Trigonal Y3FeAu4Cd from first principles

The starting structure is that of Y3MnAu5 (R-3), with Mn replaced by Fe, and the Au on one of its sites replaced by Cd.

Method
VASP relaxed the atoms and the lattice in PBE, with PBE PAW potentials (Fe_pv, Y_sv, Cd, Au), a 520 eV cutoff, Gaussian smearing of 0.1 eV and 4×4×4 k-points along the computed cell's own vectors. The spins are collinear and spin–orbit coupling is left out, so no moment has an orbital part. An atom's moment is the part within a sphere round it, so the atoms' moments needn't add up to the cell's. In a test, such moments on V to Ni lay typically 0.2 to 0.4 μB from measured ordered moments. In a test, a search of spin orders like the one below ended with antiparallel spins for three in four known antiferromagnets, and with parallel ones for seven in eight ferromagnets.

Computing times, on virtual CPUs of a shared server
Method | k-points | Work | Runs | Total CPU time
PBE (VASP) | 4×4×4 | 1 cell of 18 atoms, relaxed | 6 | 4.4 h
A total includes any relaxation, mostly from another method's geometry, and further runs for band edges, spin states, other properties or references, whose cells and meshes can differ.

The PBE formation energy is against the pure elements, each relaxed by the same method, and has no fitted corrections. In a test on known compounds, such values lay typically 0.05 eV per atom from measured enthalpies, and over 0.18 in one case of ten. It doesn't show whether the crystal is stable against other compounds.

Results
Net spin moment of the 18-atom cell: PBE gives 6.11 μB
Formation energy: PBE gives −0.545 eV/atom
Volume: PBE gives 21.72 Å³ per atom

In PBE the state given has parallel spins, and no gap or one of under 0.1 eV. Its spins started with sizes of 3 μB on Fe. The crystal was first relaxed from a start with parallel spins, and one other pattern of signs was then tried at that geometry. The first state is the one given. The other had antiparallel spins that cancel, and lay 24 meV per atom of Fe above it. An order that wasn't tried may lie lower. The relaxation kept the symmetry of the atoms and their starting spins. Any distortions of under 0.02 Å were then averaged out.

Structure
The crystal is trigonal (R-3). Its 18-atom cell in extended XYZ format, in Å:
18
Lattice="4.3183 2.4931 6.0533 -4.3183 2.4931 6.0533 0 -4.9863 6.0533" pbc="T T T"
Fe 0 0 11.711
Fe 0 0 6.449
Y 2.968 -0.411 10.377
Y -1.128 2.776 10.377
Y -1.84 -2.365 10.377
Y -2.968 0.411 7.783
Y 1.128 -2.776 7.783
Y 1.84 2.365 7.783
Cd 0 0 14.433
Cd 0 0 3.727
Au 0 0 0
Au 0 0 9.08
Au 1.695 2.133 10.926
Au -2.695 0.402 10.926
Au 1 -2.535 10.926
Au -1.695 -2.133 7.234
Au 2.695 -0.402 7.234
Au -1 2.535 7.234

Spin moments in μB, in the same order of atoms:
PBE: 2.96 2.96 0.00 0.00 0.00 0.00 0.00 0.00 −0.02 −0.02 −0.01 0.04 0.01 0.01 0.01 0.01 0.01 0.01